Relaxed structures: NiPtBr6

In NiPtBr6, every Ni atom was replaced by Ca, Mn, Co or Pd. Each began in the structure of NiPtBr6, and the atoms and the lattice relaxed within its symmetry.

NiPtBr6 (R-3), spin-polarized, not the ground state, relaxed in SOGGA (VASP):
{"group": "R-3", "cell": {"a": 6.175, "c": 16.861}, "sites": [["Br", "18f", 0.0007, 0.6627, 0.2512], ["Ni", "3a", 0, 0, 0], ["Pt", "3b", 0, 0, 0.5]]}

NiPtBr6 (R-3), spin-polarized, not the ground state, relaxed in HSEsol (our DFT code):
{"group": "R-3", "cell": {"a": 6.238, "c": 16.962}, "sites": [["Br", "18f", 0, 0.325, 0.4169], ["Ni", "3a", 0, 0, 0], ["Pt", "3b", 0, 0, 0.5]]}

CaPtBr6 (R-3), relaxed in PBEsol (our DFT code):
{"group": "R-3", "cell": {"a": 6.512, "c": 18.261}, "sites": [["Br", "18f", 0.0048, 0.6294, 0.0891], ["Ca", "3a", 0, 0, 0], ["Pt", "3b", 0, 0, 0.5]]}

CaPtBr6 (R-3), relaxed in HSE06 (our DFT code):
{"group": "R-3", "cell": {"a": 6.688, "c": 18.401}, "sites": [["Br", "18f", 0.0172, 0.3778, 0.0896], ["Ca", "3a", 0, 0, 0], ["Pt", "3b", 0, 0, 0.5]]}

MnPtBr6 (R-3), spin-polarized, not the ground state, relaxed in PBEsol (our DFT code):
{"group": "R-3", "cell": {"a": 6.369, "c": 17.164}, "sites": [["Br", "18f", 0.0001, 0.322, 0.4169], ["Mn", "3a", 0, 0, 0], ["Pt", "3b", 0, 0, 0.5]]}

MnPtBr6 (R-3), spin-polarized, not the ground state, relaxed in HSE06 (our DFT code):
{"group": "R-3", "cell": {"a": 6.513, "c": 17.567}, "sites": [["Br", "18f", 0.004, 0.3149, 0.4191], ["Mn", "3a", 0, 0, 0], ["Pt", "3b", 0, 0, 0.5]]}

CoPtBr6 (R-3), spin-polarized, relaxed in r2SCAN (our DFT code):
{"group": "R-3", "cell": {"a": 6.377, "c": 17.204}, "sites": [["Br", "18f", 0.0048, 0.6789, 0.583], ["Co", "3a", 0, 0, 0], ["Pt", "3b", 0, 0, 0.5]]}

CoPtBr6 (R-3), spin-polarized, relaxed in PBEsol (our DFT code):
{"group": "R-3", "cell": {"a": 6.228, "c": 16.879}, "sites": [["Br", "18f", 0.0003, 0.6625, 0.7492], ["Co", "3a", 0, 0, 0], ["Pt", "3b", 0, 0, 0.5]]}

CoPtBr6 (R-3), spin-polarized, relaxed in HSE06 (our DFT code):
{"group": "R-3", "cell": {"a": 6.431, "c": 17.194}, "sites": [["Br", "18f", 0.0027, 0.6831, 0.5823], ["Co", "3a", 0, 0, 0], ["Pt", "3b", 0, 0, 0.5]]}

PdPtBr6 (R-3), relaxed in PBEsol (our DFT code):
{"group": "R-3", "cell": {"a": 6.181, "c": 17.597}, "sites": [["Br", "18f", 0.0022, 0.6617, 0.9156], ["Pd", "3a", 0, 0, 0], ["Pt", "3b", 0, 0, 0.5]]}

PdPtBr6 (R-3), relaxed in SOGGA (VASP):
{"group": "R-3", "cell": {"a": 6.136, "c": 17.541}, "sites": [["Br", "18f", 0.0039, 0.342, 0.9156], ["Pd", "3a", 0, 0, 0], ["Pt", "3b", 0, 0, 0.5]]}

PdPtBr6 (R-3), relaxed in HSEsol (our DFT code):
{"group": "R-3", "cell": {"a": 6.241, "c": 17.356}, "sites": [["Br", "18f", 0.0016, 0.3275, 0.5822], ["Pd", "3a", 0, 0, 0], ["Pt", "3b", 0, 0, 0.5]]}

PdPtBr6 (R-3), relaxed in HSE06 (our DFT code):
{"group": "R-3", "cell": {"a": 6.414, "c": 17.454}, "sites": [["Br", "18f", 0.0068, 0.6556, 0.2488], ["Pd", "3a", 0, 0, 0], ["Pt", "3b", 0, 0, 0.5]]}

PdPtBr6 (R-3), held on the lattice of NiPtBr6, relaxed in r2SCAN (our DFT code):
{"group": "R-3", "cell": {"a": 6.334, "c": 17.198}, "sites": [["Br", "18f", 0.0017, 0.6729, 0.4176], ["Pd", "3a", 0, 0, 0], ["Pt", "3b", 0, 0, 0.5]]}

PdPtBr6 (R-3), held on the lattice of NiPtBr6, relaxed in PBEsol (our DFT code):
{"group": "R-3", "cell": {"a": 6.22, "c": 16.918}, "sites": [["Br", "18f", 0.0048, 0.6619, 0.9159], ["Pd", "3a", 0, 0, 0], ["Pt", "3b", 0, 0, 0.5]]}

PdPtBr6 (R-3), held on the lattice of NiPtBr6, relaxed in HSE06 (our DFT code):
{"group": "R-3", "cell": {"a": 6.377, "c": 17.163}, "sites": [["Br", "18f", 0.0059, 0.3267, 0.5823], ["Pd", "3a", 0, 0, 0], ["Pt", "3b", 0, 0, 0.5]]}
